Relaxed structures: HfZr4TiN6

In HfZr4TiN6, one N atom in 18 (site 1 of 6) was replaced by O or Se. All runs used one cell of 36 atoms, in which the atoms and the lattice relaxed.

HfZr4TiN6 (P3m1), relaxed in r2SCAN+rVV10:
{"group": "P3m1", "cell": {"a": 3.194, "c": 15.625}, "sites": [["Hf", "1b", "1/3", "2/3", 0.9244], ["N", "1a", 0, 0, 0.0048], ["N", "1a", 0, 0, 0.4983], ["N", "1b", "1/3", "2/3", 0.1571], ["N", "1b", "1/3", "2/3", 0.669], ["N", "1c", "2/3", "1/3", 0.327], ["N", "1c", "2/3", "1/3", 0.8434], ["Ti", "1c", "2/3", "1/3", 0.0839], ["Zr", "1a", 0, 0, 0.2409], ["Zr", "1a", 0, 0, 0.754], ["Zr", "1b", "1/3", "2/3", 0.4135], ["Zr", "1c", "2/3", "1/3", 0.584]]}

HfZr4TiN6 (P3m1), relaxed in HISS:
{"group": "P3m1", "cell": {"a": 3.179, "c": 15.552}, "sites": [["Hf", "1b", "1/3", "2/3", 0.0757], ["N", "1a", 0, 0, 0.5018], ["N", "1a", 0, 0, 0.9946], ["N", "1b", "1/3", "2/3", 0.3315], ["N", "1b", "1/3", "2/3", 0.8428], ["N", "1c", "2/3", "1/3", 0.1569], ["N", "1c", "2/3", "1/3", 0.6731], ["Ti", "1c", "2/3", "1/3", 0.9154], ["Zr", "1a", 0, 0, 0.2462], ["Zr", "1a", 0, 0, 0.7593], ["Zr", "1b", "1/3", "2/3", 0.5864], ["Zr", "1c", "2/3", "1/3", 0.4164]]}

O substituting for N (site 1 of 6) in HfZr4TiN6 (P3m1), 1 in 18, relaxed in r2SCAN:
{"group": "P31m", "cell": {"a": 5.552, "c": 15.674}, "sites": [["Hf", "3c", 0, 0.655, 0.922], ["N", "1a", 0, 0, 0.4988], ["N", "2b", "1/3", "2/3", 0.0051], ["N", "2b", "1/3", "2/3", 0.4984], ["N", "3c", 0, 0.3293, 0.3284], ["N", "3c", 0, 0.3319, 0.8436], ["N", "3c", 0, 0.6681, 0.6683], ["N", "3c", 0, 0.6712, 0.1561], ["O", "1a", 0, 0, 0.9993], ["Ti", "3c", 0, 0.3653, 0.0864], ["Zr", "1a", 0, 0, 0.2369], ["Zr", "1a", 0, 0, 0.7558], ["Zr", "2b", "1/3", "2/3", 0.2453], ["Zr", "2b", "1/3", "2/3", 0.7527], ["Zr", "3c", 0, 0.3329, 0.5842], ["Zr", "3c", 0, 0.6677, 0.4132]]}

O substituting for N (site 1 of 6) in HfZr4TiN6 (P3m1), 1 in 18, relaxed in PBEsol:
{"group": "P31m", "cell": {"a": 5.511, "c": 15.562}, "sites": [["Hf", "3c", 0, 0.3442, 0.0779], ["N", "1a", 0, 0, 0.5013], ["N", "2b", "1/3", "2/3", 0.5017], ["N", "2b", "1/3", "2/3", 0.9941], ["N", "3c", 0, 0.3286, 0.8441], ["N", "3c", 0, 0.332, 0.3314], ["N", "3c", 0, 0.6682, 0.1573], ["N", "3c", 0, 0.6701, 0.6718], ["O", "1a", 0, 0, 0.9989], ["Ti", "3c", 0, 0.6367, 0.9138], ["Zr", "1a", 0, 0, 0.2444], ["Zr", "1a", 0, 0, 0.7621], ["Zr", "2b", "1/3", "2/3", 0.2471], ["Zr", "2b", "1/3", "2/3", 0.7552], ["Zr", "3c", 0, 0.3326, 0.5868], ["Zr", "3c", 0, 0.667, 0.4159]]}

O substituting for N (site 1 of 6) in HfZr4TiN6 (P3m1), 1 in 18, relaxed in r2SCAN+rVV10:
{"group": "P31m", "cell": {"a": 5.539, "c": 15.64}, "sites": [["Hf", "3c", 0, 0.3447, 0.0779], ["N", "1a", 0, 0, 0.5012], ["N", "2b", "1/3", "2/3", 0.5016], ["N", "2b", "1/3", "2/3", 0.9948], ["N", "3c", 0, 0.3288, 0.8442], ["N", "3c", 0, 0.3318, 0.3315], ["N", "3c", 0, 0.6683, 0.1564], ["N", "3c", 0, 0.6707, 0.6718], ["O", "1a", 0, 0, 0], ["Ti", "3c", 0, 0.636, 0.9138], ["Zr", "1a", 0, 0, 0.2442], ["Zr", "1a", 0, 0, 0.7629], ["Zr", "2b", "1/3", "2/3", 0.2471], ["Zr", "2b", "1/3", "2/3", 0.7551], ["Zr", "3c", 0, 0.3325, 0.5868], ["Zr", "3c", 0, 0.667, 0.4157]]}

O substituting for N (site 1 of 6) in HfZr4TiN6 (P3m1), 1 in 18, relaxed in HSE06:
{"group": "P31m", "cell": {"a": 5.528, "c": 15.6}, "sites": [["Hf", "3c", 0, 0.3455, 0.078], ["N", "1a", 0, 0, 0.501], ["N", "2b", "1/3", "2/3", 0.5015], ["N", "2b", "1/3", "2/3", 0.9944], ["N", "3c", 0, 0.3303, 0.8437], ["N", "3c", 0, 0.3315, 0.3321], ["N", "3c", 0, 0.6682, 0.1573], ["N", "3c", 0, 0.6718, 0.6714], ["O", "1a", 0, 0, 0.0004], ["Ti", "3c", 0, 0.6304, 0.9137], ["Zr", "1a", 0, 0, 0.2448], ["Zr", "1a", 0, 0, 0.7633], ["Zr", "2b", "1/3", "2/3", 0.2483], ["Zr", "2b", "1/3", "2/3", 0.753], ["Zr", "3c", 0, 0.3322, 0.5871], ["Zr", "3c", 0, 0.667, 0.4156]]}

Se substituting for N (site 1 of 6) in HfZr4TiN6 (P3m1), 1 in 18, relaxed in r2SCAN:
{"group": "P31m", "cell": {"a": 5.621, "c": 15.821}, "sites": [["Hf", "3c", 0, 0.6354, 0.913], ["N", "1a", 0, 0, 0.4994], ["N", "2b", "1/3", "2/3", 0.0037], ["N", "2b", "1/3", "2/3", 0.4988], ["N", "3c", 0, 0.3235, 0.8362], ["N", "3c", 0, 0.3302, 0.3313], ["N", "3c", 0, 0.6682, 0.665], ["N", "3c", 0, 0.6719, 0.1642], ["Se", "1a", 0, 0, 0.0133], ["Ti", "3c", 0, 0.3904, 0.0902], ["Zr", "1a", 0, 0, 0.2408], ["Zr", "1a", 0, 0, 0.7525], ["Zr", "2b", "1/3", "2/3", 0.2512], ["Zr", "2b", "1/3", "2/3", 0.7477], ["Zr", "3c", 0, 0.3327, 0.5825], ["Zr", "3c", 0, 0.6686, 0.4148]]}

Se substituting for N (site 1 of 6) in HfZr4TiN6 (P3m1), 1 in 18, relaxed in PBEsol:
{"group": "P31m", "cell": {"a": 5.579, "c": 15.706}, "sites": [["Hf", "3c", 0, 0.3618, 0.0865], ["N", "1a", 0, 0, 0.5008], ["N", "2b", "1/3", "2/3", 0.5014], ["N", "2b", "1/3", "2/3", 0.9956], ["N", "3c", 0, 0.3262, 0.8363], ["N", "3c", 0, 0.3323, 0.3348], ["N", "3c", 0, 0.6688, 0.6688], ["N", "3c", 0, 0.6754, 0.1643], ["Se", "1a", 0, 0, 0.9851], ["Ti", "3c", 0, 0.6098, 0.91], ["Zr", "1a", 0, 0, 0.248], ["Zr", "1a", 0, 0, 0.7581], ["Zr", "2b", "1/3", "2/3", 0.2521], ["Zr", "2b", "1/3", "2/3", 0.7495], ["Zr", "3c", 0, 0.3317, 0.5853], ["Zr", "3c", 0, 0.6674, 0.4176]]}

Se substituting for N (site 1 of 6) in HfZr4TiN6 (P3m1), 1 in 18, relaxed in r2SCAN+rVV10:
{"group": "P31m", "cell": {"a": 5.608, "c": 15.788}, "sites": [["Hf", "3c", 0, 0.3641, 0.0869], ["N", "1a", 0, 0, 0.5006], ["N", "2b", "1/3", "2/3", 0.5012], ["N", "2b", "1/3", "2/3", 0.9963], ["N", "3c", 0, 0.3277, 0.836], ["N", "3c", 0, 0.3319, 0.3349], ["N", "3c", 0, 0.6697, 0.6688], ["N", "3c", 0, 0.6766, 0.1637], ["Se", "1a", 0, 0, 0.9867], ["Ti", "3c", 0, 0.6102, 0.9099], ["Zr", "1a", 0, 0, 0.2476], ["Zr", "1a", 0, 0, 0.759], ["Zr", "2b", "1/3", "2/3", 0.252], ["Zr", "2b", "1/3", "2/3", 0.7491], ["Zr", "3c", 0, 0.3316, 0.5853], ["Zr", "3c", 0, 0.6671, 0.4175]]}

Se substituting for N (site 1 of 6) in HfZr4TiN6 (P3m1), 1 in 18, relaxed in HSE06:
{"group": "P31m", "cell": {"a": 5.597, "c": 15.738}, "sites": [["Hf", "3c", 0, 0.6363, 0.9136], ["N", "1a", 0, 0, 0.4996], ["N", "2b", "1/3", "2/3", 0.0039], ["N", "2b", "1/3", "2/3", 0.4988], ["N", "3c", 0, 0.3243, 0.8358], ["N", "3c", 0, 0.3295, 0.3312], ["N", "3c", 0, 0.6686, 0.6648], ["N", "3c", 0, 0.6705, 0.1642], ["Se", "1a", 0, 0, 0.0149], ["Ti", "3c", 0, 0.3932, 0.0897], ["Zr", "1a", 0, 0, 0.2406], ["Zr", "1a", 0, 0, 0.7519], ["Zr", "2b", "1/3", "2/3", 0.2522], ["Zr", "2b", "1/3", "2/3", 0.7471], ["Zr", "3c", 0, 0.3328, 0.5826], ["Zr", "3c", 0, 0.6688, 0.4145]]}

Se substituting for N (site 1 of 6) in HfZr4TiN6 (P3m1), 1 in 18, relaxed in HISS:
{"group": "P31m", "cell": {"a": 5.59, "c": 15.695}, "sites": [["Hf", "3c", 0, 0.3644, 0.086], ["N", "1a", 0, 0, 0.5002], ["N", "2b", "1/3", "2/3", 0.501], ["N", "2b", "1/3", "2/3", 0.9976], ["N", "3c", 0, 0.3311, 0.3353], ["N", "3c", 0, 0.332, 0.8353], ["N", "3c", 0, 0.6715, 0.6692], ["N", "3c", 0, 0.6758, 0.1637], ["Se", "1a", 0, 0, 0.9852], ["Ti", "3c", 0, 0.6064, 0.9107], ["Zr", "1a", 0, 0, 0.2483], ["Zr", "1a", 0, 0, 0.76], ["Zr", "2b", "1/3", "2/3", 0.2529], ["Zr", "2b", "1/3", "2/3", 0.7473], ["Zr", "3c", 0, 0.331, 0.5856], ["Zr", "3c", 0, 0.667, 0.4171]]}
